ZrPtS4 (P2/m)

ZrPtS4 was modelled from HfPtTe4 (P2/m; itself made from PtSe2 by substitution) by replacing Te by S, then replacing Hf by Zr.

The DFT code relaxed the cell in PBE+D3(BJ), with the DFT code's soft PAW datasets, plane waves to 420 eV, Gaussian smearing of 0.1 eV.

Computing times, on virtual CPUs of a shared Intel Xeon (Granite Rapids) server
Method | k-points | One run
PBE+D3(BJ) | 7×11×7 | 78 s on 1 CPU
One run is the wall time to compute the 6-atom cell from scratch, at fixed geometry with those k-points, plus any analysis of its bands, orbitals and charges, which differs between methods.

A machine-learned potential finds that this structure, once disturbed, distorts and gains at least 10 meV per atom. Spin-orbit coupling is left out of the properties listed below, though the crystal holds Pt. The formation energy's elemental references include the S8 molecule. In PBE+D3(BJ), the conduction edge lies off the points of symmetry and was only roughly located, which at times puts the electron mass 10% or more off.

Band gap (eV): PBE+D3(BJ) gives 0.58
Formation energy (eV/atom): PBE+D3(BJ) gives −0.973
Volume per atom (Å³): PBE+D3(BJ) gives 19.72
Harmonic-mean electron mass (m_e): PBE+D3(BJ) gives 0.425
Harmonic-mean hole mass (m_e): PBE+D3(BJ) gives 0.53

In PBE+D3(BJ) the gap is indirect; the valence edge is mainly S p; the conduction edge is mainly S p and Pt d.

data_ZrPtS4
_symmetry_space_group_name_H-M 'P2/m'
_symmetry_Int_Tables_number 10
_cell_length_a 5.627
_cell_length_b 3.61
_cell_length_c 5.833
_cell_angle_alpha 90
_cell_angle_beta 92.88
_cell_angle_gamma 90
loop_
_atom_site_label
_atom_site_fract_x
_atom_site_fract_y
_atom_site_fract_z
S1 0.2502 0.5 0.6483
S2 0.269 0 0.1833
Zr1 0 0.5 0
Pt1 0 0 0.5

Zr has 6 S at 2.55 to 2.56 Å; Pt has 6 S at 2.42 to 2.45 Å.